Relaxed structures: NbReSi

The amount of Hf in NbReSi was varied, by putting it in place of one Nb atom in cells of 27 and 18 atoms. In each cell the atoms and the lattice relaxed.

NbReSi (P-62m), relaxed in PBEsol (VASP):
{"group": "P-62m", "cell": {"a": 6.819, "c": 3.278}, "sites": [["Nb", "3g", 0, 0.5984, 0.5], ["Re", "3f", 0, 0.259, 0], ["Si", "1b", 0, 0, 0.5], ["Si", "2c", "1/3", "2/3", 0]]}

NbReSi (P-62m), relaxed in r2SCAN+rVV10 (VASP):
{"group": "P-62m", "cell": {"a": 6.832, "c": 3.317}, "sites": [["Nb", "3g", 0, 0.5974, 0.5], ["Re", "3f", 0, 0.2572, 0], ["Si", "1b", 0, 0, 0.5], ["Si", "2c", "1/3", "2/3", 0]]}

Hf substituting for Nb in NbReSi (P-62m), 11.1% Hf, relaxed in PBEsol (VASP):
27
Lattice="3.424 -5.9057 -3.2974 -6.8265 0.0124 -3.2974 3.4031 5.8944 -3.2987" pbc="T T T"
Si -0.008 -0.015 -8.24
Si 3.417 -1.962 -6.6
Re -0.88 -1.524 -6.614
Re 1.758 -0.007 -6.583
Re -0.885 1.519 -6.583
Si -3.408 1.978 -6.6
Si 3.425 1.971 -6.56
Si -0.005 3.951 -6.56
Nb 1.365 -2.396 -4.957
Nb -2.758 -0.016 -4.957
Hf -2.034 -3.523 -4.944
Si -0.016 -0.028 -4.946
Nb 4.081 -0.004 -4.947
Nb 1.363 2.36 -4.923
Nb -2.044 3.532 -4.947
Re 2.542 -4.388 -3.29
Si 3.406 -1.967 -3.329
Re -0.878 -1.521 -3.256
Re -5.071 0.008 -3.29
Re 1.759 -0.001 -3.318
Re -0.881 1.523 -3.318
Si -3.407 1.966 -3.329
Re 2.529 4.38 -3.321
Si 0.009 0.016 -1.654
Nb 1.367 2.368 -1.676
Nb 1.41 -2.356 -1.639
Nb -2.746 0.043 -1.639

Hf substituting for Nb in NbReSi (P-62m), 16.7% Hf, relaxed in PBEsol (VASP):
{"group": "Amm2", "cell": {"a": 6.618, "b": 11.856, "c": 6.794}, "sites": [["Hf", "2b", 0.5, 0, 0.4009], ["Nb", "2a", 0, 0, 0.4017], ["Nb", "4d", 0, 0.2021, 0.8014], ["Nb", "4e", 0.5, 0.2019, 0.7977], ["Re", "4c", 0.2423, 0, 0.7425], ["Re", "8f", 0.2499, 0.1282, 0.1281], ["Si", "2a", 0, 0, 0.0021], ["Si", "2b", 0.5, 0, 0.9927], ["Si", "8f", 0.2484, 0.1678, 0.5018]]}

Hf substituting for Nb in NbReSi (P-62m), 16.7% Hf, relaxed in r2SCAN+rVV10 (VASP):
{"group": "Amm2", "cell": {"a": 6.677, "b": 11.89, "c": 6.807}, "sites": [["Hf", "2b", 0.5, 0, 0.401], ["Nb", "2a", 0, 0, 0.4019], ["Nb", "4d", 0, 0.2025, 0.8009], ["Nb", "4e", 0.5, 0.2024, 0.7977], ["Re", "4c", 0.2438, 0, 0.7435], ["Re", "8f", 0.2498, 0.1275, 0.1277], ["Si", "2a", 0, 0, 0.0009], ["Si", "2b", 0.5, 0, 0.9937], ["Si", "8f", 0.2487, 0.1677, 0.5019]]}
